Relaxed structures: Ca2PI

In Ca2PI, a fraction x of the P atoms was replaced by As. Every composition used one cell of 12 atoms with 3 of these sites, and the atoms and the lattice relaxed.

Ca2PI (R-3m), relaxed in LDA (CP2K):
{"group": "R-3m", "cell": {"a": 4.212, "c": 21.68}, "sites": [["Ca", "6c", 0, 0, 0.2313], ["I", "3a", 0, 0, 0], ["P", "3b", 0, 0, 0.5]]}

Ca6AsP2I3 (C2/m), relaxed in LDA (CP2K):
{"group": "C2/m", "cell": {"a": 7.336, "b": 12.708, "c": 7.641, "beta": 108.64}, "sites": [["As", "2d", 0, 0.5, 0.5], ["Ca", "4i", 0.2274, 0, 0.6945], ["Ca", "8j", 0.2335, 0.3313, 0.6947], ["I", "2a", 0, 0, 0], ["I", "4g", 0, 0.3335, 0], ["P", "4h", 0, 0.1667, 0.5]]}

Ca6As2PI3 (C2/m), relaxed in LDA (CP2K):
{"group": "C2/m", "cell": {"a": 7.381, "b": 12.784, "c": 7.658, "beta": 108.74}, "sites": [["As", "4h", 0, 0.1667, 0.5], ["Ca", "4i", 0.236, 0, 0.6958], ["Ca", "8j", 0.2298, 0.3354, 0.6956], ["I", "2a", 0, 0, 0], ["I", "4g", 0, 0.3332, 0], ["P", "2d", 0, 0.5, 0.5]]}

Ca2AsI (R-3m), relaxed in LDA (CP2K):
{"group": "R-3m", "cell": {"a": 4.288, "c": 21.791}, "sites": [["As", "3b", 0, 0, 0.5], ["Ca", "6c", 0, 0, 0.2322], ["I", "3a", 0, 0, 0]]}
